Relaxed structures: Sn4GeS5Se5

Biaxial strain was applied to Sn4GeS5Se5 in the (0001) plane. Positive strain is tensile. Indices refer to the conventional cell of the ordered crystal (P3m1). The atoms and the rest of the lattice relaxed, so that the only stress is the imposed one.

Sn4GeS5Se5 (P3m1), -1.5% biaxial strain in the (0001) plane, relaxed in PBE+D3(BJ) (GPAW):
{"group": "P3m1", "cell": {"a": 3.649, "c": 29.794}, "sites": [["Ge", "1a", 0, 0, 0.5934], ["S", "1b", "1/3", "2/3", 0.2532], ["S", "1b", "1/3", "2/3", 0.4565], ["S", "1b", "1/3", "2/3", 0.848], ["S", "1c", "2/3", "1/3", 0.1536], ["S", "1c", "2/3", "1/3", 0.5484], ["Se", "1b", "1/3", "2/3", 0.0561], ["Se", "1b", "1/3", "2/3", 0.6433], ["Se", "1c", "2/3", "1/3", 0.3513], ["Se", "1c", "2/3", "1/3", 0.7426], ["Se", "1c", "2/3", "1/3", 0.9452], ["Sn", "1a", 0, 0, 0.0006], ["Sn", "1a", 0, 0, 0.2034], ["Sn", "1a", 0, 0, 0.4065], ["Sn", "1a", 0, 0, 0.7978]]}

Sn4GeS5Se5 (P3m1), -3% biaxial strain in the (0001) plane, relaxed in PBE+D3(BJ) (GPAW):
{"group": "P3m1", "cell": {"a": 3.594, "c": 30.171}, "sites": [["Ge", "1a", 0, 0, 0.594], ["S", "1b", "1/3", "2/3", 0.2529], ["S", "1b", "1/3", "2/3", 0.4557], ["S", "1b", "1/3", "2/3", 0.8485], ["S", "1c", "2/3", "1/3", 0.1532], ["S", "1c", "2/3", "1/3", 0.5491], ["Se", "1b", "1/3", "2/3", 0.056], ["Se", "1b", "1/3", "2/3", 0.6438], ["Se", "1c", "2/3", "1/3", 0.3506], ["Se", "1c", "2/3", "1/3", 0.7432], ["Se", "1c", "2/3", "1/3", 0.9452], ["Sn", "1a", 0, 0, 0.0006], ["Sn", "1a", 0, 0, 0.2031], ["Sn", "1a", 0, 0, 0.4058], ["Sn", "1a", 0, 0, 0.7983]]}

Sn4GeS5Se5 (P3m1), -4.5% biaxial strain in the (0001) plane, relaxed in PBE+D3(BJ) (GPAW):
{"group": "P3m1", "cell": {"a": 3.538, "c": 30.501}, "sites": [["Ge", "1a", 0, 0, 0.5943], ["S", "1b", "1/3", "2/3", 0.2528], ["S", "1b", "1/3", "2/3", 0.4555], ["S", "1b", "1/3", "2/3", 0.8488], ["S", "1c", "2/3", "1/3", 0.1529], ["S", "1c", "2/3", "1/3", 0.5494], ["Se", "1b", "1/3", "2/3", 0.056], ["Se", "1b", "1/3", "2/3", 0.6441], ["Se", "1c", "2/3", "1/3", 0.3501], ["Se", "1c", "2/3", "1/3", 0.7434], ["Se", "1c", "2/3", "1/3", 0.9451], ["Sn", "1a", 0, 0, 0.0005], ["Sn", "1a", 0, 0, 0.2029], ["Sn", "1a", 0, 0, 0.4056], ["Sn", "1a", 0, 0, 0.7985]]}

Sn4GeS5Se5 (P3m1), -4.5% biaxial strain in the (0001) plane, other dimensions held, relaxed in PBE+D3(BJ) (GPAW):
{"group": "P3m1", "cell": {"a": 3.538, "c": 29.348}, "sites": [["Ge", "1a", 0, 0, 0.5935], ["S", "1b", "1/3", "2/3", 0.255], ["S", "1b", "1/3", "2/3", 0.4576], ["S", "1b", "1/3", "2/3", 0.8502], ["S", "1c", "2/3", "1/3", 0.1517], ["S", "1c", "2/3", "1/3", 0.5472], ["Se", "1b", "1/3", "2/3", 0.0581], ["Se", "1b", "1/3", "2/3", 0.6449], ["Se", "1c", "2/3", "1/3", 0.3488], ["Se", "1c", "2/3", "1/3", 0.7411], ["Se", "1c", "2/3", "1/3", 0.9434], ["Sn", "1a", 0, 0, 0.0007], ["Sn", "1a", 0, 0, 0.2034], ["Sn", "1a", 0, 0, 0.406], ["Sn", "1a", 0, 0, 0.7982]]}
